Relaxed structures: LaZnSi

In LaZnSi, a fraction x of the Si atoms was replaced by Ge. Every composition used one cell of 12 atoms with 4 of these sites, and the atoms and the lattice relaxed.

LaZnSi (F222), relaxed in PBEsol (our DFT code):
{"group": "F222", "cell": {"a": 5.985, "b": 5.986, "c": 14.431}, "sites": [["La", "4b", 0, 0, 0.5], ["La", "4d", 0.25, 0.25, 0.75], ["Si", "8h", 0.25, 0.25, 0.1678], ["Zn", "8g", 0, 0, 0.0846]]}

LaZnSi (F222), relaxed in SOGGA (VASP):
{"group": "F222", "cell": {"a": 5.96, "b": 5.961, "c": 14.404}, "sites": [["La", "4a", 0, 0, 0], ["La", "4c", 0.25, 0.25, 0.25], ["Si", "8h", 0.25, 0.25, 0.6678], ["Zn", "8g", 0, 0, 0.4153]]}

LaZnSi (started in F222), relaxed in r2SCAN (our DFT code):
{"group": "I-4m2", "cell": {"a": 4.295, "c": 14.551}, "sites": [["La", "2a", 0, 0, 0], ["La", "2c", 0, 0.5, 0.25], ["Si", "4f", 0, 0.5, 0.6682], ["Zn", "4e", 0, 0, 0.4153]]}

LaZnSi (F222), relaxed in HSE06 (our DFT code):
{"group": "F222", "cell": {"a": 6.071, "b": 6.072, "c": 14.604}, "sites": [["La", "4a", 0, 0, 0], ["La", "4c", 0.25, 0.25, 0.25], ["Si", "8h", 0.25, 0.25, 0.6686], ["Zn", "8g", 0, 0, 0.4149]]}

La4Zn4Si3Ge (C2), relaxed in r2SCAN (our DFT code):
{"group": "C2", "cell": {"a": 6.086, "b": 14.608, "c": 6.086, "beta": 90.25}, "sites": [["Ge", "2b", 0, 0.5827, 0.5], ["La", "2a", 0, 0.4992, 0], ["La", "2b", 0, 0.9997, 0.5], ["La", "4c", 0.2493, 0.7503, 0.7495], ["Si", "2a", 0, 0.0812, 0], ["Si", "2a", 0, 0.9183, 0], ["Si", "2b", 0, 0.4157, 0.5], ["Zn", "4c", 0.2471, 0.1665, 0.7565], ["Zn", "4c", 0.248, 0.8347, 0.2509]]}

La4Zn4Si3Ge (C2), relaxed in HSE06 (our DFT code):
{"group": "C2", "cell": {"a": 6.084, "b": 14.68, "c": 6.079, "beta": 90.25}, "sites": [["Ge", "2b", 0, 0.5827, 0.5], ["La", "2a", 0, 0.4976, 0], ["La", "2b", 0, 0.0008, 0.5], ["La", "4c", 0.2467, 0.2505, 0.2506], ["Si", "2a", 0, 0.0808, 0], ["Si", "2a", 0, 0.9187, 0], ["Si", "2b", 0, 0.4164, 0.5], ["Zn", "4c", 0.2369, 0.8349, 0.261], ["Zn", "4c", 0.2396, 0.6661, 0.2319]]}

La2Zn2SiGe (C2221), relaxed in SOGGA (VASP):
{"group": "C222_1", "cell": {"a": 5.988, "b": 14.513, "c": 5.987}, "sites": [["Ge", "4b", 0, 0.3329, 0.75], ["La", "4a", 0.2491, 0.5, 0], ["La", "4b", 0, 0.2499, 0.25], ["Si", "4b", 0, 0.1662, 0.75], ["Zn", "8c", 0.247, 0.0836, 0.996]]}

La2Zn2SiGe (C2221), relaxed in r2SCAN (our DFT code):
{"group": "C222_1", "cell": {"a": 6.1, "b": 14.668, "c": 6.098}, "sites": [["Ge", "4b", 0, 0.3325, 0.75], ["La", "4a", 0.247, 0.5, 0], ["La", "4b", 0, 0.2502, 0.25], ["Si", "4b", 0, 0.1663, 0.75], ["Zn", "8c", 0.2429, 0.0835, 0.9985]]}

La2Zn2SiGe (C2221), relaxed in HSE06 (our DFT code):
{"group": "C222_1", "cell": {"a": 6.103, "b": 14.749, "c": 6.086}, "sites": [["Ge", "4b", 0, 0.3321, 0.75], ["La", "4a", 0.2446, 0.5, 0], ["La", "4b", 0, 0.2515, 0.25], ["Si", "4b", 0, 0.1665, 0.75], ["Zn", "8c", 0.2317, 0.0839, 0.0105]]}

La4Zn4SiGe3 (C2), relaxed in r2SCAN (our DFT code):
{"group": "C2", "cell": {"a": 6.111, "b": 14.746, "c": 6.103, "beta": 90.24}, "sites": [["Ge", "2a", 0, 0.0818, 0], ["Ge", "2b", 0, 0.4152, 0.5], ["Ge", "2b", 0, 0.5849, 0.5], ["La", "2a", 0, 0.4981, 0], ["La", "2b", 0, 0.0005, 0.5], ["La", "4c", 0.2457, 0.2503, 0.2507], ["Si", "2a", 0, 0.9163, 0], ["Zn", "4c", 0.2336, 0.8335, 0.2563], ["Zn", "4c", 0.2366, 0.6678, 0.2359]]}

La4Zn4SiGe3 (C2), relaxed in HSE06 (our DFT code):
{"group": "C2", "cell": {"a": 6.114, "b": 14.824, "c": 6.099, "beta": 90.22}, "sites": [["Ge", "2a", 0, 0.0815, 0], ["Ge", "2b", 0, 0.4157, 0.5], ["Ge", "2b", 0, 0.5847, 0.5], ["La", "2a", 0, 0.4976, 0], ["La", "2b", 0, 0.0008, 0.5], ["La", "4c", 0.2447, 0.2505, 0.2506], ["Si", "2a", 0, 0.9167, 0], ["Zn", "4c", 0.2303, 0.8337, 0.2605], ["Zn", "4c", 0.2321, 0.6673, 0.2312]]}

LaZnGe (I-4m2), relaxed in PBEsol (our DFT code):
{"group": "I-4m2", "cell": {"a": 4.27, "c": 14.677}, "sites": [["Ge", "4f", 0, 0.5, 0.1653], ["La", "2b", 0, 0, 0.5], ["La", "2d", 0, 0.5, 0.75], ["Zn", "4e", 0, 0, 0.0824]]}

LaZnGe (I-4m2), relaxed in SOGGA (VASP):
{"group": "I-4m2", "cell": {"a": 4.252, "c": 14.639}, "sites": [["Ge", "4f", 0, 0.5, 0.6654], ["La", "2a", 0, 0, 0], ["La", "2c", 0, 0.5, 0.25], ["Zn", "4e", 0, 0, 0.4175]]}

LaZnGe (I-4m2), relaxed in r2SCAN (our DFT code):
{"group": "I-4m2", "cell": {"a": 4.33, "c": 14.801}, "sites": [["Ge", "4f", 0, 0.5, 0.1655], ["La", "2b", 0, 0, 0.5], ["La", "2d", 0, 0.5, 0.75], ["Zn", "4e", 0, 0, 0.0823]]}

LaZnGe (I-4m2), relaxed in HSE06 (our DFT code):
{"group": "I-4m2", "cell": {"a": 4.334, "c": 14.866}, "sites": [["Ge", "4f", 0, 0.5, 0.1659], ["La", "2b", 0, 0, 0.5], ["La", "2d", 0, 0.5, 0.75], ["Zn", "4e", 0, 0, 0.0828]]}
